Relaxed structures: TiPtGe

In TiPtGe, every Ti atom was replaced by Zr or Hf. Each began in the structure of TiPtGe, and the atoms and the lattice relaxed within its symmetry.

ZrPtGe (F-43m), held on the lattice of TiPtGe, relaxed in PBEsol (VASP):
{"group": "F-43m", "cell": {"a": 5.918}, "sites": [["Ge", "4b", 0, 0, 0.5], ["Pt", "4c", 0.25, 0.25, 0.25], ["Zr", "4a", 0, 0, 0]]}

ZrPtGe (F-43m), held on the lattice of TiPtGe, relaxed in LDA (Quantum ESPRESSO):
{"group": "F-43m", "cell": {"a": 5.871}, "sites": [["Ge", "4b", 0, 0, 0.5], ["Pt", "4c", 0.25, 0.25, 0.25], ["Zr", "4a", 0, 0, 0]]}
